Cubic ZrVRu2 from first principles

This crystal was derived from ZrNbRu2 (Fm-3m) by replacing Nb by V.

How was it computed?
Our DFT code relaxed the cell in r2SCAN, with our DFT code's soft PAW datasets, plane waves to 500 eV, Gaussian smearing of 0.1 eV. A copy was also relaxed with the hybrid HSE06 (our DFT code).

Computing times, on virtual CPUs of a shared AMD EPYC server
Method | k-points | One run
r2SCAN (our DFT code) | 10×10×10 | 20 s on 1 CPU
TM (VASP) | 10×10×10 | not given
SCAN (GPAW) | 10×10×10 | not given
HSE06 (our DFT code) | 8×8×8 | 31 s on 4 CPUs
HISS (our DFT code) | 8×8×8 | 36 s on 2 CPUs
One run is the wall time to compute the 4-atom cell from scratch, at fixed geometry with those k-points, plus any analysis of its bands, orbitals and charges, which differs between methods.

The plasma energy is the unscreened one, from the bands' slopes on the Fermi surface, which was sampled on a fine grid of its own, and not on the k-mesh. It is not the plasmon's energy, which is shifted by transitions between bands. Among metals that have been measured, Drude fits to optical data mostly come within 10% of such values for simple and noble metals. They are up to about 40% lower for transition metals and their compounds, and lower still for strongly correlated ones. The resistivity is only the part that phonons cause in a perfect, ordered crystal, by the Boltzmann equation with harmonic phonons and no thermal expansion. In tests, half of 74 compounds measured 1.1 to 2 times r2SCAN's value, or 1.2 to 2.1 times PBEsol's, in part from their defects. A quarter measured more, carbides often several times as much, and a few about a third less than was computed. With a mean free path under about 3 nm a real metal's resistivity begins to saturate. That is left out, and may be why PBEsol puts titanium's and vanadium's about 25% high. Vanadium's is 60% high in r2SCAN, which makes its coupling too strong. HSE06 tends to make a metal's bands too wide and its moments too large, so a GGA is often nearer to measurement.

Where are the atoms?
The crystal is cubic (Fm-3m). Its primitive cell in JSON:
{"lattice_angstrom": [[0.0, 3.1271, 3.1271], [3.1271, 0.0, 3.1271], [3.1271, 3.1271, 0.0]], "species": ["Zr", "V", "Ru", "Ru"], "fractional": [[0.0, 0.0, 0.0], [0.5, 0.5, 0.5], [0.25, 0.25, 0.25], [0.75, 0.75, 0.75]]}

What is known of its stability?
At 0 K, r2SCAN finds no imaginary vibration in a supercell of 256 atoms.

What does the calculation predict?
Method | Formation energy (eV/atom) | Volume per atom (Å³) | Resistivity from phonons at 300 K (mean over directions), in μΩ cm | Drude plasma energy (mean over directions), in eV
r2SCAN | −0.386 | 15.29 | 63.4 | 3.81
HSE06 | −0.474 | 15.07 | n/a | n/a

It has no band gap in r2SCAN, and the states at the Fermi level are mainly V d and Ru d. It has none in HSE06 or HISS either.